Relaxed structures: MgCd3SSe3

In MgCd3SSe3, a fraction x of the S atoms was replaced by Te. Every composition used one cell of 16 atoms with 2 of these sites, and the atoms and the lattice relaxed.

MgCd3SSe3 (P1), relaxed in HSE06 (VASP):
16
Lattice="7.8747 -2.1369 -0.0039 4.4088 2.1373 6.5142 -3.4661 -4.2744 6.5181" pbc="T T T"
Se 6.049 -2.137 1.748
Se 1.688 -2.136 2.29
Cd 1.96 0.001 3.826
Cd 5.472 -2.138 4.36
S 4.206 -4.275 5.077
S 4.207 -0.001 5.077
Se -0.03 -4.274 5.563
Se 7.844 -2.136 5.559
Cd 0.216 -2.137 7.083
Cd 8.091 0.001 7.079
Mg 3.84 -4.274 7.523
Mg 3.84 0 7.523
Se 2.583 -2.137 8.266
Se 6.097 -4.273 8.804
Cd 6.369 -2.136 10.34
Cd 2.006 -2.138 10.878

MgCd3SSe3 (P1), relaxed in PBEsol (VASP):
16
Lattice="7.811 -2.1216 0.0015 4.3776 2.1218 6.4702 -3.4336 -4.2436 6.4687" pbc="T T T"
Se 5.99 -2.121 1.745
Se 1.68 -2.122 2.284
Cd 1.955 0 3.804
Cd 5.429 -2.123 4.332
S 4.183 -4.244 5.029
S 4.183 0 5.029
Se -0.029 -4.243 5.521
Se 7.782 -2.121 5.523
Cd 0.216 -2.121 7.032
Cd 8.027 0 7.034
Mg 3.813 -4.243 7.467
Mg 3.813 0 7.467
Se 2.557 -2.121 8.214
Se 6.058 -4.243 8.754
Cd 6.333 -2.121 10.274
Cd 1.996 -2.123 10.8

MgCd3SSe3 (P1), relaxed in r2SCAN (VASP):
16
Lattice="7.8676 -2.1351 -0.0014 4.4068 2.1349 6.5043 -3.4606 -4.2695 6.5054" pbc="T T T"
Se 6.048 -2.135 1.743
Se 1.688 -2.135 2.288
Cd 1.963 0 3.823
Cd 5.462 -2.135 4.349
S 4.204 -4.27 5.073
S 4.204 0 5.073
Se -0.035 -4.269 5.549
Se 7.833 -2.135 5.548
Cd 0.221 -2.135 7.069
Cd 8.088 0 7.068
Mg 3.843 -4.27 7.515
Mg 3.843 0 7.515
Se 2.587 -2.135 8.249
Se 6.095 -4.27 8.792
Cd 6.37 -2.135 10.328
Cd 2.002 -2.134 10.855

Mg2Cd6TeSSe6 (P1), relaxed in PBEsol (VASP):
16
Lattice="7.9257 -2.1449 -0.0024 4.4395 2.1485 6.5641 -3.4906 -4.3027 6.5702" pbc="T T T"
Se 6.062 -2.164 1.787
Se 1.663 -2.099 2.249
Cd 2.03 -0.027 3.861
Cd 5.666 -2.032 4.395
Te 4.199 -4.265 5.104
S 4.257 -0.021 5.098
Se -0.047 -4.33 5.606
Se 7.999 -2.13 5.632
Cd 0.192 -2.175 7.106
Cd 8.156 0.015 7.157
Mg 3.839 0.004 7.547
Mg 3.825 -4.306 7.821
Se 2.555 -2.135 8.33
Se 6.165 -4.346 8.885
Cd 6.231 -2.123 10.288
Cd 2.064 -2.263 10.931

Mg2Cd6TeSSe6 (P1), relaxed in r2SCAN (VASP):
16
Lattice="7.979 -2.1578 -0.0022 4.4697 2.162 6.6081 -3.5143 -4.3299 6.6143" pbc="T T T"
Se 6.119 -2.169 1.792
Se 1.664 -2.114 2.259
Cd 2.036 -0.027 3.885
Cd 5.703 -2.039 4.422
Te 4.227 -4.294 5.134
S 4.276 -0.019 5.152
Se -0.049 -4.356 5.649
Se 8.05 -2.143 5.675
Cd 0.198 -2.187 7.163
Cd 8.215 0.016 7.211
Mg 3.866 0.006 7.607
Mg 3.857 -4.334 7.858
Se 2.593 -2.155 8.379
Se 6.191 -4.373 8.938
Cd 6.267 -2.136 10.358
Cd 2.081 -2.282 11

MgCd3TeSe3 (P1), relaxed in HSE06 (VASP):
16
Lattice="8.0995 -2.197 0.0003 4.5382 2.1971 6.7183 -3.5611 -4.3929 6.7175" pbc="T T T"
Se 6.183 -2.197 1.802
Se 1.701 -2.196 2.316
Cd 1.886 0 3.829
Cd 5.85 -2.197 4.445
Te 4.322 -4.394 5.214
Te 4.322 0 5.214
Se 0.055 -4.393 5.777
Se 8.154 -2.196 5.778
Cd 0.205 -2.196 7.303
Cd 8.305 0 7.303
Mg 3.89 -4.393 7.953
Mg 3.89 0 7.953
Se 2.621 -2.197 8.52
Se 6.239 -4.393 9.034
Cd 6.424 -2.196 10.547
Cd 2.289 -2.196 11.163

MgCd3TeSe3 (P1), relaxed in PBEsol (VASP):
16
Lattice="8.0412 -2.182 0.0033 4.5081 2.1821 6.6594 -3.5333 -4.3644 6.6562" pbc="T T T"
Se 6.117 -2.182 1.789
Se 1.697 -2.182 2.3
Cd 1.887 0 3.793
Cd 5.815 -2.181 4.41
Te 4.301 -4.364 5.164
Te 4.301 0.001 5.164
Se 0.062 -4.365 5.722
Se 8.103 -2.183 5.725
Cd 0.199 -2.183 7.233
Cd 8.24 -0.001 7.236
Mg 3.855 -4.364 7.892
Mg 3.855 0 7.892
Se 2.584 -2.182 8.445
Se 6.205 -4.365 8.959
Cd 6.395 -2.182 10.453
Cd 2.282 -2.182 11.066

MgCd3TeSe3 (P1), relaxed in r2SCAN (VASP):
16
Lattice="8.0915 -2.1952 0.0045 4.5371 2.1951 6.7123 -3.5544 -4.3905 6.708" pbc="T T T"
Se 6.179 -2.195 1.801
Se 1.691 -2.195 2.312
Cd 1.888 0 3.823
Cd 5.855 -2.195 4.444
Te 4.322 -4.39 5.206
Te 4.322 0 5.206
Se 0.061 -4.391 5.776
Se 8.153 -2.196 5.78
Cd 0.208 -2.196 7.302
Cd 8.299 0 7.306
Mg 3.884 -4.391 7.944
Mg 3.884 0 7.944
Se 2.625 -2.195 8.509
Se 6.228 -4.391 9.024
Cd 6.425 -2.196 10.535
Cd 2.3 -2.195 11.152
